Relaxed structures: BaMg2Sb2

In BaMg2Sb2, every Sb atom was replaced by P or As. Each began in the structure of BaMg2Sb2, and the atoms and the lattice relaxed within its symmetry.

BaMg2Sb2 (P-3m1), relaxed in PBE+D3(BJ) (GPAW):
{"group": "P-3m1", "cell": {"a": 4.739, "c": 8.074}, "sites": [["Ba", "1a", 0, 0, 0], ["Mg", "2d", "1/3", "2/3", 0.6236], ["Sb", "2d", "1/3", "2/3", 0.267]]}

BaMg2P2 (P-3m1), relaxed in PBEsol (VASP):
{"group": "P-3m1", "cell": {"a": 4.342, "c": 7.501}, "sites": [["Ba", "1a", 0, 0, 0], ["Mg", "2d", "1/3", "2/3", 0.6239], ["P", "2d", "1/3", "2/3", 0.2735]]}

BaMg2P2 (P-3m1), relaxed in PBE+D3(BJ) (GPAW):
{"group": "P-3m1", "cell": {"a": 4.324, "c": 7.524}, "sites": [["Ba", "1a", 0, 0, 0], ["Mg", "2d", "1/3", "2/3", 0.6229], ["P", "2d", "1/3", "2/3", 0.276]]}

BaMg2As2 (P-3m1), relaxed in PBE+D3(BJ) (GPAW):
{"group": "P-3m1", "cell": {"a": 4.45, "c": 7.68}, "sites": [["As", "2d", "1/3", "2/3", 0.2721], ["Ba", "1a", 0, 0, 0], ["Mg", "2d", "1/3", "2/3", 0.6229]]}

BaMg2As2 (P-3m1), held on the lattice of BaMg2Sb2, relaxed in PBEsol (VASP):
{"group": "P-3m1", "cell": {"a": 4.762, "c": 8.058}, "sites": [["As", "2d", "1/3", "2/3", 0.2757], ["Ba", "1a", 0, 0, 0], ["Mg", "2d", "1/3", "2/3", 0.6209]]}

BaMg2As2 (P-3m1), held on the lattice of BaMg2Sb2, relaxed in PBE+D3(BJ) (GPAW):
{"group": "P-3m1", "cell": {"a": 4.739, "c": 8.074}, "sites": [["As", "2d", "1/3", "2/3", 0.2773], ["Ba", "1a", 0, 0, 0], ["Mg", "2d", "1/3", "2/3", 0.6203]]}
